Relaxed structures: Ag2CO3

One point defect at a time was put into Ag2CO3: O vacancy (3-fold site); Ag vacancy; Ag interstitial. The perfect cell has 36 atoms. Its lattice was held, and the atoms relaxed.

A neutral O vacancy (3-fold site) in Ag2CO3 (P21/m), 36-atom cell, relaxed in PBEsol:
35
Lattice="-3.5513 0 4.9823 5.8677 0 4.828 0 9.584 0" pbc="T T T"
O -0.063 2.396 0.211
Ag 0.745 5.468 1.003
Ag 0.745 8.908 1.003
C 0.468 2.396 1.403
O 0.725 1.283 1.998
O 0.725 3.509 1.998
O -1.104 6.073 2.866
O -1.104 8.303 2.866
O 2.102 6.102 3.154
O 2.102 8.274 3.154
C -0.89 7.188 3.476
C 2.369 7.188 3.775
Ag -1.158 0.693 3.882
Ag -1.158 4.099 3.882
Ag 2.123 0.66 3.96
Ag 2.123 4.132 3.96
O -0.452 7.188 4.704
O -0.49 2.396 5.105
O 2.616 2.396 5.051
Ag 3.299 5.843 5.741
Ag 3.299 8.533 5.741
Ag 0.223 5.441 5.85
Ag 0.223 8.935 5.85
C 0.025 2.396 6.299
C 3.169 2.396 6.252
O 3.414 1.263 6.797
O 3.414 3.529 6.797
O 0.277 1.281 6.896
O 0.277 3.511 6.896
O 1.629 6.073 7.811
O 1.629 8.303 7.811
C 1.878 7.188 8.407
Ag 1.668 0.647 8.85
Ag 1.668 4.145 8.85
O 2.386 7.188 9.606

A neutral Ag vacancy in Ag2CO3 (P21/m), 36-atom cell, relaxed in PBEsol:
35
Lattice="-3.5513 0 4.9823 5.8677 0 4.828 0 9.584 0" pbc="T T T"
O -0.039 2.415 0.189
Ag 0.578 8.873 0.953
C 0.501 2.368 1.391
O 0.761 1.209 1.922
O 0.741 3.452 1.989
O 2.045 6.127 2.877
O 1.984 8.339 2.917
O -1.251 6.047 2.982
O -1.233 8.265 2.993
C 2.25 7.215 3.5
C -0.946 7.143 3.565
Ag 2.116 4.175 3.813
Ag 2.046 0.691 3.895
Ag -0.91 4.115 3.874
Ag -1.088 0.617 3.965
O -0.341 7.136 4.72
O 2.736 7.226 4.72
O 2.665 2.431 5.047
O -0.44 2.367 5.073
Ag 3.359 8.962 5.847
Ag 0.231 5.415 5.945
Ag 3.308 5.475 5.859
Ag 0.223 8.87 5.895
C 3.22 2.431 6.225
C 0.078 2.365 6.275
O 3.482 1.317 6.822
O 3.505 3.537 6.809
O 0.325 1.239 6.858
O 0.338 3.455 6.885
O 1.535 8.298 7.834
O 1.552 6.063 7.894
C 1.799 7.202 8.475
Ag 1.651 0.689 8.816
Ag 1.933 4.353 9.137
O 2.292 7.173 9.655

A neutral Ag interstitial in Ag2CO3 (P21/m), 36-atom cell, relaxed in PBEsol:
37
Lattice="-3.5513 0 4.9823 5.8677 0 4.828 0 9.584 0" pbc="T T T"
O 0.159 2.44 0.304
Ag 0.709 8.835 0.977
C 0.543 2.38 1.551
O 0.677 1.247 2.124
O 0.797 3.494 2.138
O 1.837 6.218 2.753
O 2.073 8.454 2.755
O -1.084 8.265 2.886
O -1.044 6.048 2.963
C 2.141 7.317 3.339
C -0.854 7.19 3.54
Ag -0.719 4.084 3.829
Ag 2.027 0.838 3.914
Ag -1.143 0.623 3.992
Ag 4.336 3.659 4.194
Ag 1.891 4.664 4.479
O 2.503 7.25 4.591
O -0.431 7.24 4.764
O -0.441 2.381 5.13
O 2.603 2.391 5.378
Ag -2.84 5.031 5.389
Ag 4.12 5.982 5.582
Ag 3.363 8.812 5.661
Ag 0.35 8.999 5.877
Ag -0.221 5.534 6.073
C -0.016 2.433 6.354
C 3.192 2.111 6.494
O 3.637 0.948 6.776
O 0.118 3.576 6.945
O 0.263 1.363 6.993
O 3.378 2.998 7.409
Ag 2.448 4.808 7.362
O 1.551 6.633 7.353
O 1.484 8.717 7.907
C 1.818 7.529 8.235
Ag 1.704 0.852 9.033
O 2.374 7.245 9.367
